Relaxed structures from a DFT study of interstitial Mg in BN (P63/mmc)

They can include metastable forms and reference structures, such as a clean host or a free molecule. Learned potentials proposed many of the starting structures, and made any amorphous part.

A periodic cell (B48MgN48, charge +2), relaxed in HSE06:
97
Lattice="3.7508 -6.4965 6.5286 -7.5016 0 6.5286 -5.001 -8.662 0" pbc="T T T"
B -3.752 -9.387 1.62
N -6.253 -7.944 1.624
N -3.751 -7.944 1.628
B -5.002 -7.222 1.615
B -2.504 -7.217 1.626
N -5.001 -5.78 1.642
N -2.501 -5.778 1.616
B -3.75 -5.055 1.629
B -1.255 -5.053 1.623
N -3.75 -3.612 1.639
N -1.25 -3.613 1.61
B -2.499 -2.89 1.614
B -0.002 -2.891 1.619
N -2.5 -1.447 1.613
N 0 -1.447 1.62
B -1.251 -0.726 1.604
B -5.003 -10.143 4.685
B -6.288 -7.919 4.688
B -3.719 -7.92 4.687
B -3.744 -12.28 4.846
N -5.002 -11.557 4.767
N -6.245 -9.378 4.818
N -3.76 -9.378 4.824
B -1.24 -7.941 4.845
N -7.511 -7.212 4.775
N -5.003 -7.227 4.822
N -2.494 -7.213 4.768
B -2.499 -5.764 4.828
B -1.258 -3.615 4.826
N -2.501 -11.547 4.886
B -7.524 -10.115 4.853
B -2.482 -10.117 4.865
N -8.752 -9.383 4.88
N -1.252 -9.383 4.885
B -8.767 -7.94 4.85
N 0 -7.217 4.886
B -7.508 -5.763 4.853
B -5.003 -5.751 4.859
B 0 -5.773 4.876
N -6.252 -5.052 4.886
N -3.753 -5.052 4.868
N -1.252 -5.051 4.855
N 1.249 -5.052 4.892
B -6.252 -3.604 4.918
B -3.757 -3.605 4.89
N -5.002 -2.886 4.922
N -2.502 -2.885 4.864
B -5.007 -1.444 4.917
Mg -5.001 -8.663 6.539
B -3.751 -13.722 8.154
N -6.25 -12.275 8.21
N -3.752 -12.273 8.188
B -7.504 -11.562 8.249
B -5 -11.575 8.218
B -2.495 -11.563 8.22
N -10.003 -10.109 8.186
B -8.763 -9.385 8.229
B -1.237 -9.386 8.224
N -8.751 -7.943 8.189
N -1.25 -7.944 8.195
B -7.521 -7.209 8.211
B -2.479 -7.212 8.225
B 0.005 -7.221 8.156
N -7.501 -5.778 8.189
N -2.5 -5.779 8.213
N 0 -5.778 8.152
B -1.245 -5.059 8.186
B -6.258 -5.046 8.23
N -6.252 -3.612 8.181
N -3.749 -3.613 8.221
B -5.002 -2.891 8.198
N -7.509 -10.112 8.308
N -5.001 -10.099 8.256
N -2.492 -10.114 8.301
N -6.243 -7.947 8.254
N -3.758 -7.948 8.261
N -5.001 -5.77 8.311
B -3.743 -5.049 8.252
B -6.284 -9.405 8.392
B -3.716 -9.407 8.391
B -5 -7.183 8.395
N -6.253 -13.714 11.433
B -8.748 -12.274 11.45
B -6.254 -12.271 11.442
N -5.002 -11.547 11.429
B -7.499 -10.109 11.445
N -6.252 -9.382 11.441
N -3.751 -9.383 11.445
N -5.001 -7.217 11.449
B -7.504 -14.436 11.457
N -8.753 -13.714 11.461
N -7.502 -11.548 11.456
B -5.002 -10.104 11.454
B -6.251 -7.939 11.45
B -3.751 -7.938 11.465
N -2.501 -7.218 11.458
B -5 -5.773 11.452

A periodic cell (B48MgN48, charge +2), relaxed in DD-RSH-CAM:
97
Lattice="3.7508 -6.4965 6.5286 -7.5016 0 6.5286 -5.001 -8.662 0" pbc="T T T"
B -3.751 -9.387 1.628
N -6.253 -7.944 1.634
N -3.752 -7.944 1.638
B -5.002 -7.223 1.624
B -2.505 -7.217 1.634
N -5.001 -5.78 1.648
N -2.502 -5.778 1.624
B -3.75 -5.055 1.636
B -1.256 -5.053 1.63
N -3.75 -3.612 1.644
N -1.25 -3.613 1.619
B -2.499 -2.89 1.622
B -0.002 -2.891 1.627
N -2.5 -1.447 1.622
N 0 -1.447 1.63
B -1.251 -0.727 1.614
B -5.003 -10.143 4.696
B -6.288 -7.919 4.698
B -3.719 -7.92 4.696
B -3.744 -12.28 4.846
N -5.002 -11.556 4.774
N -6.244 -9.377 4.83
N -3.761 -9.378 4.835
B -1.24 -7.941 4.845
N -7.511 -7.212 4.783
N -5.003 -7.227 4.834
N -2.495 -7.213 4.774
B -2.499 -5.764 4.829
B -1.259 -3.615 4.828
N -2.501 -11.547 4.884
B -7.524 -10.115 4.857
B -2.482 -10.117 4.868
N -8.753 -9.383 4.879
N -1.252 -9.383 4.882
B -8.767 -7.94 4.851
N 0 -7.217 4.881
B -7.508 -5.762 4.853
B -5.003 -5.751 4.862
B 0 -5.773 4.872
N -6.251 -5.052 4.882
N -3.753 -5.052 4.865
N -1.253 -5.051 4.853
N 1.25 -5.052 4.887
B -6.252 -3.603 4.91
B -3.757 -3.605 4.885
N -5.002 -2.886 4.913
N -2.502 -2.885 4.864
B -5.008 -1.444 4.91
Mg -5.001 -8.663 6.539
B -3.751 -13.722 8.162
N -6.25 -12.275 8.211
N -3.752 -12.274 8.192
B -7.503 -11.562 8.248
B -5.001 -11.575 8.215
B -2.495 -11.564 8.221
N -10.002 -10.109 8.192
N -5 -10.099 8.244
B -8.763 -9.385 8.229
B -1.237 -9.386 8.223
N -8.751 -7.943 8.192
N -6.242 -7.948 8.242
N -3.759 -7.948 8.247
N -1.25 -7.943 8.196
B -7.522 -7.208 8.207
B -2.478 -7.211 8.22
B 0.006 -7.221 8.163
N -7.502 -5.778 8.191
N -2.5 -5.78 8.213
N 0 -5.779 8.161
B -1.245 -5.06 8.191
B -6.258 -5.046 8.229
B -3.743 -5.049 8.249
N -6.252 -3.612 8.187
N -3.749 -3.613 8.222
B -5.002 -2.891 8.202
N -7.508 -10.112 8.302
N -2.493 -10.114 8.293
N -5.001 -5.77 8.303
B -6.284 -9.405 8.382
B -3.715 -9.407 8.379
B -5 -7.183 8.384
N -6.253 -13.714 11.429
B -8.748 -12.274 11.443
B -6.253 -12.271 11.436
N -7.502 -11.549 11.448
N -5.002 -11.547 11.424
B -7.499 -10.109 11.438
B -5.002 -10.104 11.447
N -6.252 -9.382 11.434
N -3.751 -9.382 11.437
B -6.251 -7.939 11.443
N -5.002 -7.217 11.441
B -5 -5.773 11.445
B -7.504 -14.436 11.45
N -8.752 -13.714 11.453
B -3.751 -7.938 11.457
N -2.502 -7.218 11.45

A periodic cell (B48MgN48, charge +1, net moment 1 μB), relaxed in r2SCAN+rVV10 with forces of up to 0.13 eV/Å left:
97
Lattice="3.7508 -6.4965 6.5286 -7.5016 0 6.5286 -5.001 -8.662 0" pbc="T T T"
Mg -4.984 -8.653 0.038
B -2.497 -7.206 1.744
N -2.515 -5.771 1.718
B -1.26 -5.048 1.69
N -3.763 -3.604 1.714
N -6.257 -7.942 1.809
N -3.773 -7.941 1.822
N -5.016 -5.761 1.829
B -3.759 -5.04 1.758
N -1.263 -3.603 1.757
B -2.515 -2.888 1.771
B -0.013 -2.896 1.821
N -2.52 -1.44 1.838
B -5.017 -7.177 1.937
B -3.739 -9.401 1.996
N -0.013 -1.438 1.992
B -1.288 -0.738 1.976
B -8.744 -7.924 4.837
N -0.014 -7.2 4.826
B -0.02 -5.758 4.829
N 1.23 -5.026 4.753
B -6.261 -3.601 4.839
B -4.992 -1.428 4.799
B -3.761 -12.251 4.894
N -2.502 -11.54 4.938
N -8.749 -9.366 4.868
N -1.253 -9.37 4.949
B -1.259 -7.925 4.922
N -7.501 -7.204 4.916
B -7.504 -5.759 4.893
N -6.253 -5.043 4.906
N -1.26 -5.036 4.925
B -3.761 -3.591 4.942
N -5.008 -2.867 4.878
N -5.007 -11.534 4.975
B -7.504 -10.091 4.957
B -5.004 -10.092 5.006
B -2.5 -10.092 4.975
N -6.253 -9.369 4.994
N -3.751 -9.371 4.996
B -6.254 -7.925 4.977
B -3.753 -7.926 4.995
N -5.003 -7.205 4.972
N -2.507 -7.203 4.959
B -5.006 -5.759 4.955
B -2.51 -5.758 4.954
N -3.758 -5.035 4.96
B -1.259 -3.593 4.961
N -2.507 -2.87 4.968
N -6.266 -12.265 8.14
N -5.016 -10.1 8.139
B -6.265 -9.377 8.139
B -3.767 -9.375 8.146
N -6.267 -7.934 8.124
N -3.766 -7.933 8.109
B -5.015 -7.212 8.114
B -2.516 -7.213 8.125
N -5.017 -5.765 8.116
N -2.514 -5.768 8.114
B -3.765 -5.047 8.116
B -1.267 -5.044 8.14
B -3.781 -13.7 8.248
N -3.764 -12.267 8.213
B -7.516 -11.543 8.162
B -5.019 -11.54 8.16
N -7.518 -10.099 8.174
N -2.515 -10.1 8.183
B -1.265 -9.378 8.198
N -8.768 -7.936 8.221
N -1.263 -7.936 8.165
B -7.512 -7.211 8.159
B -0.021 -7.213 8.239
N -7.517 -5.768 8.161
N -0.011 -5.77 8.193
B -6.266 -5.046 8.161
N -3.766 -3.603 8.174
B -2.521 -11.534 8.258
B -8.758 -9.379 8.257
N -6.267 -3.6 8.252
B -5.011 -2.889 8.27
N -10.01 -10.104 8.38
B -7.468 -14.418 11.149
N -5.028 -7.186 11.185
N -2.485 -7.185 11.223
B -5.045 -5.755 11.153
N -6.24 -13.692 11.263
B -5 -10.097 11.334
N -3.755 -9.398 11.283
B -6.272 -7.924 11.284
N -8.756 -13.719 11.361
B -6.249 -12.251 11.354
B -8.754 -12.25 11.42
N -7.507 -11.538 11.412
N -5.005 -11.539 11.383
B -7.503 -10.087 11.426
N -6.256 -9.366 11.362
B -3.76 -7.954 11.401
